Relaxed structures: PuCo2Si2

One point defect at a time was put into PuCo2Si2: Si vacancy; Co-on-Pu antisite. The perfect cell has 30 atoms. In each cell the atoms and the lattice relaxed.

A neutral Si vacancy in PuCo2Si2 (Fmmm), 30-atom cell, spin-polarized, relaxed in PBEsol:
29
Lattice="0.0108 -7.581 0 5.7063 1.8871 -4.8296 5.7063 1.8871 4.8296" pbc="T T T"
Co 3.843 -5.699 -2.409
Co 5.715 -3.817 -2.422
Co 3.811 -1.889 -2.434
Co 7.613 -1.917 -2.434
Co 5.709 0.01 -2.422
Co 7.58 1.892 -2.409
Si 5.712 -1.903 -1.261
Si 1.945 -5.675 -1.238
Si 1.916 -1.911 -1.243
Si 9.508 -1.896 -1.243
Si 5.706 1.887 -1.178
Si 9.478 1.868 -1.238
Pu 3.865 -3.74 0.064
Pu 7.559 -3.746 0.071
Pu 3.864 -0.061 0.071
Pu 7.559 -0.066 0.064
Si 1.898 -5.697 1.197
Si 1.903 -1.892 1.236
Si 9.52 -1.915 1.236
Si 9.525 1.89 1.197
Si 5.706 1.887 1.31
Co 3.774 -5.692 2.416
Co 5.724 -3.705 2.382
Co 3.864 -1.901 2.371
Co 7.559 -1.906 2.371
Co 5.7 -0.101 2.382
Co 7.649 1.885 2.416
Pu 5.712 -1.903 4.818
Pu 5.706 1.887 4.761

A neutral Co-on-Pu antisite in PuCo2Si2 (Fmmm), 30-atom cell, spin-polarized, relaxed in PBEsol:
30
Lattice="-0.0014 -7.6166 0 5.6521 1.9053 -4.8816 5.6521 1.9053 4.8816" pbc="T T T"
Co 3.77 -5.744 -2.447
Co 5.64 -3.845 -2.402
Co 3.742 -1.934 -2.441
Co 7.526 -1.927 -2.446
Co 5.63 -0.018 -2.409
Co 7.498 1.878 -2.445
Si 1.871 -5.745 -1.238
Si 1.841 -1.916 -1.228
Si 5.636 -1.926 -1.241
Si 9.421 -1.945 -1.229
Si 5.634 1.874 -1.204
Si 9.408 1.887 -1.238
Co 0.018 -6.632 0.011
Pu 3.731 -3.818 0.011
Pu 7.539 -3.821 0.011
Pu 3.72 -0.03 0.011
Pu 7.551 -0.026 0.011
Pu 11.288 -0.038 0.011
Si 1.841 -1.916 1.25
Si 5.634 1.874 1.226
Si 1.871 -5.745 1.26
Si 5.636 -1.926 1.263
Si 9.421 -1.945 1.251
Si 9.408 1.887 1.26
Co 5.64 -3.845 2.424
Co 5.63 -0.018 2.432
Co 3.77 -5.744 2.469
Co 3.742 -1.934 2.463
Co 7.526 -1.927 2.469
Co 7.498 1.878 2.467
